K2CdGeS4 (C2)

This crystal was modelled from K2CdSnS4 (C2) by replacing Sn by Ge.

Method
The geometry is from r2SCAN (500 eV cutoff) under symmetry constraints. Values from the hybrid HSE06 and PBEsol follow a separate relaxation.

Computing times, on virtual CPUs of a shared AMD EPYC server
Method | k-points | One run
r2SCAN | 5×5×5 | 73 s on 1 CPU
PBEsol | 5×5×5 | 52 s on 1 CPU
r2SCAN+D3(BJ) | 5×5×5 | 41 s on 1 CPU
DD-RSH-CAM | 3×3×3 | 58 s on 1 CPU
HSE06 | 3×3×3 | 66 s on 1 CPU
One run is the wall time to compute the 8-atom cell from scratch, at fixed geometry with those k-points, plus any analysis of its bands, orbitals and charges, which differs between methods. One run of DD-RSH-CAM leaves out the run for its permittivity. Semilocal runs correct the energies, forces and stresses of HSE06 for a coarse k-mesh, and a single run's time leaves them out.

The formation energy's elemental references include the S8 molecule. The HSE06 k-mesh is coarse, which can put its gap about 0.05 eV off.

Structure
{"space_group": "C2 (No. 5)", "abc_angstrom": [9.846, 8.392, 7.168], "angles": [90, 133.25, 90], "sites": [["S", "4c", 0.2161, 0.0519, 0.5569], ["S", "4c", 0.3414, 0.826, 0.1316], ["K", "2a", 0, 0.9893, 0], ["K", "2b", 0, 0.7056, 0.5], ["Cd", "2a", 0, 0.4589, 0], ["Ge", "2b", 0, 0.1954, 0.5]]}

Ge has 4 S at 2.23 Å.

Properties
Property | Method and value
Band gap (eV) | r2SCAN gives 2.80, HSE06 gives 3.39, PBEsol gives 2.25
Formation energy (eV/atom) | r2SCAN gives −1.031, HSE06 gives −0.955, PBEsol gives −0.868
Volume per atom (Å³) | r2SCAN gives 26.96, HSE06 gives 27.58, PBEsol gives 26.35
Mean static permittivity | r2SCAN gives 10.2, PBEsol gives 11.1
Bulk modulus (GPa) | HSE06 gives 26, PBEsol gives 26
Harmonic-mean electron mass (m_e) | r2SCAN gives 0.374, HSE06 gives 0.350, PBEsol gives 0.337

In r2SCAN the gap is direct; the valence edge is mainly S p.

Stability
At 0 K, r2SCAN finds no imaginary vibration at the zone centre.